Relaxed structures: Ta2O5

Biaxial strain was applied to Ta2O5 in the (100) plane. Positive strain is tensile. The atoms and the rest of the lattice relaxed, so that the only stress is the imposed one.

Ta2O5 (Pmmn), -1.6% biaxial strain in the (100) plane, relaxed in r2SCAN:
{"group": "Cmmm", "cell": {"a": 3.883, "b": 12.795, "c": 3.814}, "sites": [["O", "2a", 0, 0, 0], ["O", "4i", 0, 0.3171, 0], ["O", "4j", 0, 0.1532, 0.5], ["Ta", "4i", 0, 0.1474, 0]]}

Ta2O5 (Pmmn), -1.6% biaxial strain in the (100) plane, relaxed in PBEsol:
{"group": "Cmmm", "cell": {"a": 3.884, "b": 12.785, "c": 3.807}, "sites": [["O", "2a", 0, 0, 0], ["O", "4i", 0, 0.3174, 0], ["O", "4j", 0, 0.1542, 0.5], ["Ta", "4i", 0, 0.1477, 0]]}

Ta2O5 (Pmmn), -1.6% biaxial strain in the (100) plane, relaxed in r2SCAN+rVV10:
{"group": "Cmmm", "cell": {"a": 3.876, "b": 12.778, "c": 3.805}, "sites": [["O", "2a", 0, 0, 0], ["O", "4i", 0, 0.3173, 0], ["O", "4j", 0, 0.1541, 0.5], ["Ta", "4i", 0, 0.1474, 0]]}

Ta2O5 (Pmmn), -0.8% biaxial strain in the (100) plane, relaxed in r2SCAN (doubtful: the cell's symmetry or starting geometry may have kept it from a lower structure):
{"group": "Cmmm", "cell": {"a": 3.862, "b": 12.899, "c": 3.845}, "sites": [["O", "2a", 0, 0, 0], ["O", "4i", 0, 0.316, 0], ["O", "4j", 0, 0.1509, 0.5], ["Ta", "4i", 0, 0.1466, 0]]}

Ta2O5 (Pmmn), -0.8% biaxial strain in the (100) plane, relaxed in PBEsol:
{"group": "Cmmm", "cell": {"a": 3.862, "b": 12.889, "c": 3.838}, "sites": [["O", "2a", 0, 0, 0], ["O", "4i", 0, 0.316, 0], ["O", "4j", 0, 0.1514, 0.5], ["Ta", "4i", 0, 0.1469, 0]]}

Ta2O5 (Pmmn), -0.8% biaxial strain in the (100) plane, relaxed in r2SCAN+rVV10:
{"group": "Cmmm", "cell": {"a": 3.855, "b": 12.882, "c": 3.836}, "sites": [["O", "2a", 0, 0, 0], ["O", "4i", 0, 0.316, 0], ["O", "4j", 0, 0.1516, 0.5], ["Ta", "4i", 0, 0.1467, 0]]}

Ta2O5 (Pmmn), +0.8% biaxial strain in the (100) plane, relaxed in r2SCAN:
{"group": "Pmmn", "origin": 2, "cell": {"a": 3.813, "b": 13.107, "c": 3.907}, "sites": [["O", "2a", 0.25, 0.25, 0.0079], ["O", "4e", 0.25, 0.1021, 0.5103], ["O", "4e", 0.25, 0.5641, 0.9973], ["Ta", "4e", 0.25, 0.1048, 0.0376]]}

Ta2O5 (Pmmn), +0.8% biaxial strain in the (100) plane, relaxed in PBEsol:
{"group": "Pmmn", "origin": 2, "cell": {"a": 3.814, "b": 13.097, "c": 3.9}, "sites": [["O", "2a", 0.25, 0.25, 0.007], ["O", "4e", 0.25, 0.1021, 0.5096], ["O", "4e", 0.25, 0.5639, 0.9977], ["Ta", "4e", 0.25, 0.1046, 0.0322]]}

Ta2O5 (Pmmn), +0.8% biaxial strain in the (100) plane, relaxed in r2SCAN+rVV10:
{"group": "Pmmn", "origin": 2, "cell": {"a": 3.806, "b": 13.09, "c": 3.898}, "sites": [["O", "2a", 0.25, 0.25, 0.0077], ["O", "4e", 0.25, 0.1018, 0.5107], ["O", "4e", 0.25, 0.564, 0.9975], ["Ta", "4e", 0.25, 0.1048, 0.0357]]}

Ta2O5 (Pmmn), +1.6% biaxial strain in the (100) plane, relaxed in r2SCAN (doubtful: two programs disagree under PBEsol):
{"group": "Pmmn", "origin": 2, "cell": {"a": 3.79, "b": 13.211, "c": 3.938}, "sites": [["O", "2a", 0.25, 0.25, 0.0091], ["O", "4e", 0.25, 0.1032, 0.5097], ["O", "4e", 0.25, 0.5635, 0.9979], ["Ta", "4e", 0.25, 0.1055, 0.0432]]}

Ta2O5 (Pmmn), +1.6% biaxial strain in the (100) plane, relaxed in PBEsol (doubtful: two programs disagree under PBEsol):
{"group": "Pmmn", "origin": 2, "cell": {"a": 3.79, "b": 13.201, "c": 3.931}, "sites": [["O", "2a", 0.25, 0.25, 0.0083], ["O", "4e", 0.25, 0.1033, 0.5094], ["O", "4e", 0.25, 0.5632, 0.9982], ["Ta", "4e", 0.25, 0.1053, 0.038]]}

Ta2O5 (Pmmn), +1.6% biaxial strain in the (100) plane, relaxed in r2SCAN+rVV10:
{"group": "Pmmn", "origin": 2, "cell": {"a": 3.783, "b": 13.194, "c": 3.929}, "sites": [["O", "2a", 0.25, 0.25, 0.0091], ["O", "4e", 0.25, 0.103, 0.5106], ["O", "4e", 0.25, 0.5634, 0.998], ["Ta", "4e", 0.25, 0.1055, 0.0419]]}

Ta2O5 (Pmmn), +1.6% biaxial strain in the (100) plane, other dimensions held, relaxed in r2SCAN:
{"group": "Pmmn", "origin": 2, "cell": {"a": 3.836, "b": 13.211, "c": 3.938}, "sites": [["O", "2a", 0.25, 0.25, 0.0083], ["O", "4e", 0.25, 0.1025, 0.508], ["O", "4e", 0.25, 0.564, 0.9973], ["Ta", "4e", 0.25, 0.105, 0.0409]]}

Ta2O5 (Pmmn), +1.6% biaxial strain in the (100) plane, other dimensions held, relaxed in PBEsol:
{"group": "Pmmn", "origin": 2, "cell": {"a": 3.838, "b": 13.201, "c": 3.931}, "sites": [["O", "2a", 0.25, 0.25, 0.0074], ["O", "4e", 0.25, 0.1025, 0.5077], ["O", "4e", 0.25, 0.5638, 0.9976], ["Ta", "4e", 0.25, 0.1047, 0.0357]]}

Ta2O5 (Pmmn), +1.6% biaxial strain in the (100) plane, other dimensions held, relaxed in r2SCAN+rVV10:
{"group": "Pmmn", "origin": 2, "cell": {"a": 3.83, "b": 13.194, "c": 3.929}, "sites": [["O", "2a", 0.25, 0.25, 0.0082], ["O", "4e", 0.25, 0.1022, 0.5088], ["O", "4e", 0.25, 0.5639, 0.9974], ["Ta", "4e", 0.25, 0.1049, 0.0393]]}
